SbAlTe3 (P21/m)

The starting structure is a calculated one from the Alexandria database (agm005917169).

VASP relaxed the cell in r2SCAN, with PBE PAW potentials (Al, Sb, Te), a 450 eV cutoff, Gaussian smearing of 0.02 eV. That geometry also served for the hybrid HSE06 (VASP) and the hybrid HSE12s (VASP). A copy was also relaxed with PBEsol (VASP).

Computing times, on virtual CPUs of a shared Intel Xeon server
Method | k-points | One run
r2SCAN (VASP) | 3×6×2 | not given
r2SCAN (GPAW) | 3×6×2 | 7.8 min on 8 CPUs
PBEsol (VASP) | 3×6×2 | not given
SCAN (VASP) | 3×6×2 | not given
HSE12s (VASP) | 2×5×2 | not given
HSE06 (VASP) | 2×5×2 | not given
One run is the wall time to compute the 10-atom cell from scratch, at fixed geometry with those k-points, plus any analysis of its bands, orbitals and charges, which differs between methods. Semilocal runs correct the energies, forces and stresses of HSE12s (VASP) and HSE06 (VASP) for a coarse k-mesh, and a single run's time leaves them out.

Spin-orbit coupling is left out of the properties listed below, though the crystal holds Sb and Te. HSE12s is a refit of the screened hybrid HSE06, with more exact exchange of half the range. The HSE06 k-mesh is coarse, which can put its gap about 0.1 eV off.

Monoclinic, P21/m (No. 11), with a = 8.263 Å, b = 4.081 Å, c = 11.014 Å, β = 93.3°
Al 2e (0.040, 3/4, 0.3834)
Sb 2e (0.713, 1/4, 0.0708)
Te 2e (0.503, 3/4, 0.1733), 2e (0.216, 1/4, 0.4775), 2e (0.006, 1/4, 0.8470)

Al has 4 Te at 2.54 to 2.68 Å; Sb has 6 Te at 2.94 to 3.55 Å.

Property | Method and value
Band gap (eV) | r2SCAN gives 0.08, HSE06 gives 0.28, PBEsol gives 0.00, HSE12s gives 0.23
Formation energy (eV/atom) | r2SCAN gives −0.242, PBEsol gives −0.142
Volume per atom (Å³) | r2SCAN gives 37.08, PBEsol gives 34.99
Highest TO phonon at Γ (cm⁻¹) | PBEsol gives 383

The r2SCAN gap is so narrow that the bands may be crossed or inverted. The machine-learned potential MACE-MPA-0+D3(BJ) has no result, as it relaxes the parent to another structure.

At 0 K, PBEsol finds almost no stiffness against one strain.